Crystal record: HfZr2B6 (P6/mmm)

The starting structure is a calculated one from the Alexandria database (agm005608542).

How was it computed?
Structure relaxed by r2SCAN in our DFT code. Relaxed separately: the hybrid HSE06 (our DFT code).

Computing times, on virtual CPUs of a shared AMD EPYC server
Method | k-points | One run
r2SCAN (our DFT code) | 6×6×8 | 17 s on 1 CPU
OFR2 (VASP) | 6×6×8 | not given
MS2 (GPAW) | 6×6×8 | not given
HSE06 (our DFT code) | 6×6×8 | 45 s on 2 CPUs
HSE12 (our DFT code) | 6×6×8 | 56 s on 2 CPUs
One run is the wall time to compute the 9-atom cell from scratch, at fixed geometry with those k-points, plus any analysis of its bands, orbitals and charges, which differs between methods.

The resistivity is only the part that phonons cause in a perfect, ordered crystal, by the Boltzmann equation with harmonic phonons and no thermal expansion. In tests, half of 74 compounds measured 1.1 to 2 times r2SCAN's value, or 1.2 to 2.1 times PBEsol's, in part from their defects. A quarter measured more, carbides often several times as much, and a few about a third less than was computed. Spin-orbit coupling is left out, and can matter with Hf: in tests with Ta, W, Re, Ir and Pt, leaving it out put the resistivity 4 to 36% low. The mean over directions is the inverse of the mean conductivity, and is near a polycrystal's value. HSE06 tends to make a metal's bands too wide and its moments too large, so a GGA is often nearer to measurement.

Where are the atoms?
The crystal is hexagonal (P6/mmm). Its primitive cell in fractional coordinates:
a, b, c = 5.467, 5.467, 3.53 Å; α, β, γ = 90°, 90°, 120°
B 0.332 0 0.5
B 0.668 0 0.5
B 0.332 0.332 0.5
B 0.668 0.668 0.5
B 0 0.332 0.5
B 0 0.668 0.5
Zr 0.3333 0.6667 0
Zr 0.6667 0.3333 0
Hf 0 0 0

What is known of its stability?
At 0 K, r2SCAN finds no imaginary vibration in a supercell of 144 atoms.

What does the calculation predict?
Property | Method and value
Formation energy (eV/atom) | r2SCAN gives −1.066, HSE06 gives −1.103
Volume per atom (Å³) | r2SCAN gives 10.15, HSE06 gives 10.06
Resistivity from phonons at 300 K (mean over directions), in μΩ cm | r2SCAN gives 5.20
Bulk modulus (GPa) | HSE06 gives 255

It has no band gap in r2SCAN, and the states at the Fermi level are mainly Zr d, B p and Hf d. It has none in HSE06 or HSE12 either.